La2BiSb (P4/mmm)

This crystal was modelled from La2AsSb (P4/mmm) by replacing As by Bi.

How was it computed?
The geometry is from r2SCAN (our DFT code, 500 eV cutoff) under symmetry constraints. Values from the hybrid HSE06 (our DFT code), PBEsol (our DFT code) and the machine-learned potential PET-OMat-S follow a separate relaxation.

Computing times, on virtual CPUs of a shared Intel Xeon server
Method | k-points | One run
r2SCAN (our DFT code) | 9×9×6 | 50 s on 1 CPU
r2SCAN (VASP) | 9×9×6 | not given
PBEsol (our DFT code) | 9×9×6 | 38 s on 1 CPU
r2SCAN+rVV10 (our DFT code) | 9×9×6 | 38 s on 1 CPU
TM (VASP) | 9×9×6 | not given
HSE06 (our DFT code) | 7×7×5 | 47 s on 4 CPUs
PET-OMat-S | n/a | under 1 s on 1 CPU
One run is the wall time to compute the 4-atom cell from scratch, at fixed geometry with those k-points, plus any analysis of its bands, orbitals and charges, which differs between methods.

HSE06 tends to make a metal's bands too wide and its moments too large, so a GGA is often nearer to measurement. The density of states is a broadened average over interpolated bands, and can be 20% or more from the value at the Fermi level itself.

Where are the atoms?
The crystal is tetragonal (P4/mmm). Its primitive cell in JSON:
{"lattice_angstrom": [[4.6756, 0.0, 0.0], [0.0, 4.6756, 0.0], [0.0, 0.0, 6.6111]], "species": ["Bi", "Sb", "La", "La"], "fractional": [[0.5, 0.5, 0.0], [0.0, 0.0, 0.5], [0.0, 0.0, 0.0], [0.5, 0.5, 0.5]]}

What does the calculation predict?
Property | r2SCAN | HSE06 | PBEsol | PET-OMat-S
Formation energy (eV/atom) | −1.422 | −1.415 | −1.156 | −1.146
Volume per atom (Å³) | 36.13 | 35.64 | 34.39 | 36.05
Bulk modulus (GPa) | n/a | 54 | 55 | 48
Density of states at E_F (states/eV per atom) | 0.07 | 0.07 | 0.14 | n/a
Shear modulus (GPa) | n/a | 32 | 30 | 24
Debye temperature from elasticity (K) | n/a | 214 | 205 | 187
Highest phonon at Γ (cm⁻¹) | 122 | 124 | 129 | 119

It has no band gap in r2SCAN, and the states at the Fermi level are mainly La d and Bi p. It has none in HSE06 either.

What is known of its stability?
At 0 K, r2SCAN finds no imaginary vibration at the zone centre.